Relaxed structures: Ba2ZnBi2

In Ba2ZnBi2, one Zn atom in 6 was replaced by In, Sb or Hg. All runs used one cell of 30 atoms, in which the atoms and the lattice relaxed.

Ba2ZnBi2 (C2/c), relaxed in r2SCAN:
{"group": "C2/c", "cell": {"a": 10.248, "b": 14.467, "c": 7.144, "beta": 134.08}, "sites": [["Ba", "8f", 0.2067, 0.3652, 0.7071], ["Bi", "8f", 0.207, 0.1127, 0.7068], ["Zn", "4e", 0, 0, 0.75]]}

Ba2ZnBi2 (C2/c), relaxed in PBEsol:
{"group": "C2/c", "cell": {"a": 10.093, "b": 14.258, "c": 7.037, "beta": 134.02}, "sites": [["Ba", "8f", 0.2074, 0.3659, 0.7081], ["Bi", "8f", 0.2082, 0.1141, 0.7077], ["Zn", "4e", 0, 0, 0.25]]}

Ba2ZnBi2 (C2/c), relaxed in r2SCAN+D3(BJ):
{"group": "C2/c", "cell": {"a": 10.172, "b": 14.366, "c": 7.091, "beta": 134.07}, "sites": [["Ba", "8f", 0.2058, 0.3649, 0.7062], ["Bi", "8f", 0.208, 0.1132, 0.7076], ["Zn", "4e", 0, 0, 0.75]]}

Ba2ZnBi2 (C2/c), relaxed in HISS:
{"group": "C2/c", "cell": {"a": 10.234, "b": 14.431, "c": 7.13, "beta": 134.15}, "sites": [["Ba", "8f", 0.2063, 0.3647, 0.7063], ["Bi", "8f", 0.2073, 0.1121, 0.7073], ["Zn", "4e", 0, 0, 0.75]]}

Ba2ZnBi2 (C2/c), relaxed in HSE06:
{"group": "C2/c", "cell": {"a": 10.254, "b": 14.456, "c": 7.144, "beta": 134.15}, "sites": [["Ba", "8f", 0.2064, 0.3649, 0.7065], ["Bi", "8f", 0.2081, 0.1128, 0.7081], ["Zn", "4e", 0, 0, 0.25]]}

In substituting for Zn in Ba2ZnBi2 (C2/c), 1 in 6, relaxed in r2SCAN:
{"group": "C2", "cell": {"a": 10.297, "b": 14.503, "c": 16.222, "beta": 107.39}, "sites": [["Ba", "4c", 0.0545, 0.3834, 0.1559], ["Ba", "4c", 0.0567, 0.6157, 0.6503], ["Ba", "4c", 0.1108, 0.1151, 0.6793], ["Ba", "4c", 0.1115, 0.8864, 0.1858], ["Ba", "4c", 0.2165, 0.1148, 0.9877], ["Ba", "4c", 0.2224, 0.8848, 0.4865], ["Bi", "4c", 0.0542, 0.632, 0.1588], ["Bi", "4c", 0.0558, 0.3633, 0.6512], ["Bi", "4c", 0.11, 0.1364, 0.1821], ["Bi", "4c", 0.1128, 0.8633, 0.6799], ["Bi", "4c", 0.221, 0.137, 0.4857], ["Bi", "4c", 0.2304, 0.8679, 0.9839], ["In", "2a", 0, 0.7505, 0], ["Zn", "2b", 0, 0.2502, 0.5], ["Zn", "4c", 0.1657, 0.2498, 0.3346], ["Zn", "4c", 0.1678, 0.7497, 0.8312]]}

In substituting for Zn in Ba2ZnBi2 (C2/c), 1 in 6, relaxed in PBEsol:
{"group": "C2", "cell": {"a": 10.143, "b": 14.289, "c": 15.979, "beta": 107.29}, "sites": [["Ba", "4c", 0.055, 0.3821, 0.1562], ["Ba", "4c", 0.0567, 0.6169, 0.6505], ["Ba", "4c", 0.1101, 0.1161, 0.679], ["Ba", "4c", 0.1118, 0.8856, 0.1859], ["Ba", "4c", 0.2159, 0.1154, 0.9878], ["Ba", "4c", 0.2227, 0.8842, 0.4867], ["Bi", "4c", 0.0544, 0.63, 0.1585], ["Bi", "4c", 0.056, 0.3651, 0.6515], ["Bi", "4c", 0.1098, 0.1348, 0.1822], ["Bi", "4c", 0.1122, 0.8651, 0.6798], ["Bi", "4c", 0.2216, 0.1355, 0.4862], ["Bi", "4c", 0.2306, 0.8693, 0.9839], ["In", "2a", 0, 0.7502, 0], ["Zn", "2b", 0, 0.2503, 0.5], ["Zn", "4c", 0.1661, 0.2499, 0.3348], ["Zn", "4c", 0.1675, 0.7497, 0.8314]]}

In substituting for Zn in Ba2ZnBi2 (C2/c), 1 in 6, relaxed in r2SCAN+D3(BJ):
{"group": "C2", "cell": {"a": 10.222, "b": 14.405, "c": 16.101, "beta": 107.35}, "sites": [["Ba", "4c", 0.0542, 0.3834, 0.1557], ["Ba", "4c", 0.056, 0.6156, 0.6501], ["Ba", "4c", 0.111, 0.1149, 0.6796], ["Ba", "4c", 0.1125, 0.8865, 0.1859], ["Ba", "4c", 0.2158, 0.1147, 0.9872], ["Ba", "4c", 0.2218, 0.8851, 0.4862], ["Bi", "4c", 0.0551, 0.6314, 0.1589], ["Bi", "4c", 0.0561, 0.3638, 0.6514], ["Bi", "4c", 0.1098, 0.1359, 0.182], ["Bi", "4c", 0.112, 0.8639, 0.6797], ["Bi", "4c", 0.2216, 0.1365, 0.4861], ["Bi", "4c", 0.2309, 0.8684, 0.9843], ["In", "2a", 0, 0.7503, 0], ["Zn", "2b", 0, 0.2502, 0.5], ["Zn", "4c", 0.166, 0.2499, 0.3347], ["Zn", "4c", 0.1675, 0.7497, 0.8313]]}

In substituting for Zn in Ba2ZnBi2 (C2/c), 1 in 6, relaxed in HSE06:
{"group": "C2", "cell": {"a": 10.307, "b": 14.501, "c": 16.21, "beta": 107.46}, "sites": [["Ba", "4c", 0.0544, 0.3843, 0.1556], ["Ba", "4c", 0.0569, 0.6149, 0.6501], ["Ba", "4c", 0.1113, 0.8868, 0.1856], ["Ba", "4c", 0.1114, 0.1145, 0.6796], ["Ba", "4c", 0.2173, 0.1146, 0.9875], ["Ba", "4c", 0.2221, 0.885, 0.4863], ["Bi", "4c", 0.0546, 0.633, 0.1594], ["Bi", "4c", 0.0569, 0.3626, 0.6519], ["Bi", "4c", 0.1092, 0.137, 0.1812], ["Bi", "4c", 0.1124, 0.8627, 0.6793], ["Bi", "4c", 0.2217, 0.1372, 0.4862], ["Bi", "4c", 0.2316, 0.8674, 0.9846], ["In", "2a", 0, 0.7509, 0], ["Zn", "2b", 0, 0.2501, 0.5], ["Zn", "4c", 0.1651, 0.2496, 0.3343], ["Zn", "4c", 0.1679, 0.7499, 0.8313]]}

Sb substituting for Zn in Ba2ZnBi2 (C2/c), 1 in 6, spin-polarized, relaxed in r2SCAN:
{"group": "C2", "cell": {"a": 10.418, "b": 14.53, "c": 16.251, "beta": 108.01}, "sites": [["Ba", "4c", 0.0485, 0.3844, 0.1537], ["Ba", "4c", 0.0613, 0.6149, 0.6464], ["Ba", "4c", 0.1082, 0.8854, 0.178], ["Ba", "4c", 0.11, 0.1139, 0.6798], ["Ba", "4c", 0.2083, 0.1192, 0.9891], ["Ba", "4c", 0.221, 0.8847, 0.4847], ["Bi", "4c", 0.046, 0.6296, 0.1679], ["Bi", "4c", 0.0567, 0.3619, 0.6518], ["Bi", "4c", 0.1095, 0.1378, 0.1839], ["Bi", "4c", 0.1141, 0.8628, 0.6779], ["Bi", "4c", 0.2198, 0.1381, 0.4869], ["Bi", "4c", 0.2332, 0.8739, 0.9784], ["Sb", "2a", 0, 0.7267, 0], ["Zn", "2b", 0, 0.2511, 0.5], ["Zn", "4c", 0.1644, 0.2515, 0.3351], ["Zn", "4c", 0.1703, 0.7531, 0.8291]]}

Sb substituting for Zn in Ba2ZnBi2 (C2/c), 1 in 6, spin-polarized, relaxed in PBEsol:
{"group": "C2", "cell": {"a": 10.168, "b": 14.319, "c": 16.057, "beta": 107.59}, "sites": [["Ba", "4c", 0.0502, 0.3827, 0.1575], ["Ba", "4c", 0.0593, 0.6159, 0.6474], ["Ba", "4c", 0.1092, 0.1152, 0.6789], ["Ba", "4c", 0.1107, 0.8867, 0.184], ["Ba", "4c", 0.2139, 0.1165, 0.9879], ["Ba", "4c", 0.2221, 0.8841, 0.4866], ["Bi", "4c", 0.0515, 0.6293, 0.1659], ["Bi", "4c", 0.0566, 0.3643, 0.6511], ["Bi", "4c", 0.109, 0.1359, 0.1827], ["Bi", "4c", 0.1124, 0.8645, 0.6797], ["Bi", "4c", 0.2217, 0.136, 0.487], ["Bi", "4c", 0.2357, 0.8715, 0.98], ["Sb", "2a", 0, 0.7428, 0], ["Zn", "2b", 0, 0.2499, 0.5], ["Zn", "4c", 0.1653, 0.2504, 0.3353], ["Zn", "4c", 0.1688, 0.7505, 0.8301]]}

Sb substituting for Zn in Ba2ZnBi2 (C2/c), 1 in 6, spin-polarized, relaxed in r2SCAN+D3(BJ):
{"group": "C2", "cell": {"a": 10.338, "b": 14.428, "c": 16.128, "beta": 107.92}, "sites": [["Ba", "4c", 0.0483, 0.3843, 0.1537], ["Ba", "4c", 0.0601, 0.6147, 0.646], ["Ba", "4c", 0.1097, 0.8856, 0.1786], ["Ba", "4c", 0.1102, 0.1136, 0.6801], ["Ba", "4c", 0.2079, 0.1189, 0.9884], ["Ba", "4c", 0.2205, 0.8851, 0.4844], ["Bi", "4c", 0.0476, 0.6291, 0.1679], ["Bi", "4c", 0.0571, 0.3625, 0.6521], ["Bi", "4c", 0.1097, 0.1371, 0.1839], ["Bi", "4c", 0.1132, 0.8633, 0.6777], ["Bi", "4c", 0.2205, 0.1377, 0.4874], ["Bi", "4c", 0.234, 0.8741, 0.9788], ["Sb", "2a", 0, 0.7276, 0], ["Zn", "2b", 0, 0.251, 0.5], ["Zn", "4c", 0.1649, 0.2515, 0.3353], ["Zn", "4c", 0.1697, 0.753, 0.8292]]}

Hg substituting for Zn in Ba2ZnBi2 (C2/c), 1 in 6, relaxed in r2SCAN:
{"group": "C2", "cell": {"a": 10.291, "b": 14.495, "c": 16.183, "beta": 107.12}, "sites": [["Ba", "4c", 0.0528, 0.3846, 0.1548], ["Ba", "4c", 0.0557, 0.6146, 0.6504], ["Ba", "4c", 0.1101, 0.8849, 0.1825], ["Ba", "4c", 0.1119, 0.1144, 0.6799], ["Ba", "4c", 0.2205, 0.1174, 0.9869], ["Ba", "4c", 0.2213, 0.884, 0.4858], ["Bi", "4c", 0.0541, 0.6346, 0.1592], ["Bi", "4c", 0.0552, 0.362, 0.6515], ["Bi", "4c", 0.1103, 0.1369, 0.1818], ["Bi", "4c", 0.1123, 0.8622, 0.6793], ["Bi", "4c", 0.2207, 0.1368, 0.4855], ["Bi", "4c", 0.2304, 0.8676, 0.9825], ["Hg", "2a", 0, 0.7517, 0], ["Zn", "2b", 0, 0.2496, 0.5], ["Zn", "4c", 0.166, 0.2493, 0.334], ["Zn", "4c", 0.1686, 0.7501, 0.8308]]}

Hg substituting for Zn in Ba2ZnBi2 (C2/c), 1 in 6, relaxed in PBEsol:
{"group": "C2", "cell": {"a": 10.136, "b": 14.287, "c": 15.945, "beta": 107.02}, "sites": [["Ba", "4c", 0.0534, 0.3837, 0.1551], ["Ba", "4c", 0.056, 0.6154, 0.6507], ["Ba", "4c", 0.1102, 0.8843, 0.1825], ["Ba", "4c", 0.1113, 0.1151, 0.6797], ["Ba", "4c", 0.2202, 0.1178, 0.9872], ["Ba", "4c", 0.2216, 0.8835, 0.4861], ["Bi", "4c", 0.0551, 0.6331, 0.1593], ["Bi", "4c", 0.0557, 0.3634, 0.6518], ["Bi", "4c", 0.1097, 0.1357, 0.1815], ["Bi", "4c", 0.1113, 0.8635, 0.679], ["Bi", "4c", 0.2216, 0.1355, 0.4859], ["Bi", "4c", 0.2312, 0.8687, 0.9829], ["Hg", "2a", 0, 0.7516, 0], ["Zn", "2b", 0, 0.2496, 0.5], ["Zn", "4c", 0.1662, 0.2493, 0.3341], ["Zn", "4c", 0.1682, 0.7502, 0.8312]]}

Hg substituting for Zn in Ba2ZnBi2 (C2/c), 1 in 6, relaxed in r2SCAN+D3(BJ):
{"group": "C2", "cell": {"a": 10.214, "b": 14.399, "c": 16.06, "beta": 107.06}, "sites": [["Ba", "4c", 0.0524, 0.3848, 0.1546], ["Ba", "4c", 0.0551, 0.6143, 0.6501], ["Ba", "4c", 0.1111, 0.8852, 0.1827], ["Ba", "4c", 0.1122, 0.114, 0.6802], ["Ba", "4c", 0.2198, 0.1172, 0.9865], ["Ba", "4c", 0.2207, 0.8844, 0.4856], ["Bi", "4c", 0.0552, 0.6341, 0.1595], ["Bi", "4c", 0.0558, 0.3624, 0.6518], ["Bi", "4c", 0.1098, 0.1365, 0.1814], ["Bi", "4c", 0.1114, 0.8625, 0.6789], ["Bi", "4c", 0.2215, 0.1364, 0.4859], ["Bi", "4c", 0.2311, 0.8681, 0.9829], ["Hg", "2a", 0, 0.7517, 0], ["Zn", "2b", 0, 0.2496, 0.5], ["Zn", "4c", 0.1661, 0.2493, 0.3341], ["Zn", "4c", 0.1683, 0.7501, 0.831]]}

Hg substituting for Zn in Ba2ZnBi2 (C2/c), 1 in 6, relaxed in HISS:
{"group": "C2", "cell": {"a": 10.276, "b": 14.457, "c": 16.134, "beta": 107.16}, "sites": [["Ba", "4c", 0.0527, 0.3852, 0.1543], ["Ba", "4c", 0.0556, 0.6142, 0.6503], ["Ba", "4c", 0.1105, 0.8854, 0.183], ["Ba", "4c", 0.1121, 0.1139, 0.6803], ["Ba", "4c", 0.22, 0.1165, 0.9866], ["Ba", "4c", 0.2211, 0.8847, 0.4856], ["Bi", "4c", 0.0541, 0.6356, 0.1587], ["Bi", "4c", 0.0552, 0.3614, 0.6518], ["Bi", "4c", 0.1103, 0.1376, 0.1816], ["Bi", "4c", 0.1124, 0.8617, 0.6792], ["Bi", "4c", 0.2209, 0.1375, 0.4857], ["Bi", "4c", 0.2295, 0.8663, 0.9828], ["Hg", "2a", 0, 0.7514, 0], ["Zn", "2b", 0, 0.2497, 0.5], ["Zn", "4c", 0.1659, 0.2494, 0.334], ["Zn", "4c", 0.1686, 0.7501, 0.831]]}

Hg substituting for Zn in Ba2ZnBi2 (C2/c), 1 in 6, relaxed in HSE06:
{"group": "C2", "cell": {"a": 10.295, "b": 14.482, "c": 16.164, "beta": 107.16}, "sites": [["Ba", "4c", 0.0529, 0.3849, 0.1544], ["Ba", "4c", 0.0556, 0.6144, 0.6504], ["Ba", "4c", 0.1104, 0.8852, 0.1829], ["Ba", "4c", 0.1119, 0.1141, 0.6803], ["Ba", "4c", 0.2201, 0.1168, 0.9866], ["Ba", "4c", 0.2212, 0.8845, 0.4856], ["Bi", "4c", 0.0546, 0.6349, 0.159], ["Bi", "4c", 0.0557, 0.3621, 0.652], ["Bi", "4c", 0.1098, 0.1369, 0.1813], ["Bi", "4c", 0.1118, 0.8623, 0.6789], ["Bi", "4c", 0.2214, 0.1369, 0.486], ["Bi", "4c", 0.23, 0.867, 0.9831], ["Hg", "2a", 0, 0.7514, 0], ["Zn", "2b", 0, 0.2497, 0.5], ["Zn", "4c", 0.166, 0.2494, 0.334], ["Zn", "4c", 0.1685, 0.7501, 0.831]]}
